Relaxed structures: TlIn2P3

Films of TlIn2P3 with (11-20) faces were cut to different thicknesses. Each has the bulk's composition, and bare surfaces. Indices refer to the conventional cell of the ordered crystal (P3m1). On the cubic axes of the simpler crystal in which In and Tl aren't told apart, (11-20) is of the type {110}. The in-plane lattice was held at the bulk's, and all atoms relaxed.

The (11-20) surface of TlIn2P3 (P3m1), 4.2 Å film, relaxed in PBEsol:
12
Lattice="10.2553 0 0 0 7.254 0 0 0 15.094" pbc="T T F"
P 1.015 1.366 6.206
P 7.782 3.821 6.268
P 4.392 6.218 6.285
In 3.299 1.036 7.211
Tl 10.149 3.452 7.203
In 6.693 5.87 7.246
In 6.693 2.243 7.848
In 3.299 4.663 7.883
Tl 10.149 7.079 7.891
P 7.782 0.194 8.826
P 4.392 2.591 8.809
P 1.015 4.993 8.888

The (11-20) surface of TlIn2P3 (P3m1), 6.3 Å film, relaxed in PBEsol:
18
Lattice="10.2553 0 0 0 7.254 0 0 0 17.1881" pbc="T T F"
P 0.892 1.165 6.219
P 7.617 3.628 6.293
P 4.269 6.033 6.295
Tl 10.126 3.441 6.811
In 3.318 1.036 6.863
In 6.703 5.892 6.89
Tl 0.187 0.205 8.594
P 7.799 0.192 8.594
P 4.371 2.588 8.594
In 6.947 2.632 8.594
P 1.008 4.981 8.594
In 3.57 5.044 8.594
In 3.318 1.036 10.325
In 6.703 5.892 10.298
Tl 10.126 3.441 10.377
P 7.617 3.628 10.895
P 4.269 6.033 10.893
P 0.892 1.165 10.969

The (11-20) surface of TlIn2P3 (P3m1), 8.4 Å film, relaxed in PBEsol:
24
Lattice="10.2553 0 0 0 7.254 0 0 0 19.2821" pbc="T T F"
P 0.91 1.193 6.175
P 7.63 3.632 6.279
P 4.263 6.041 6.285
Tl 10.104 3.402 6.943
In 3.285 0.995 6.997
In 6.657 5.833 7.023
Tl 0.09 0.092 8.391
In 6.902 2.541 8.468
In 3.502 4.948 8.461
P 7.746 0.13 8.67
P 4.349 2.536 8.675
P 0.966 4.926 8.682
P 0.966 1.299 10.601
P 7.746 3.757 10.612
P 4.349 6.163 10.607
In 3.502 1.321 10.821
In 6.902 6.168 10.814
Tl 0.09 3.719 10.891
In 6.657 2.206 12.259
In 3.285 4.622 12.285
Tl 10.104 7.029 12.339
P 7.63 0.005 13.003
P 4.263 2.414 12.997
P 0.91 4.82 13.107
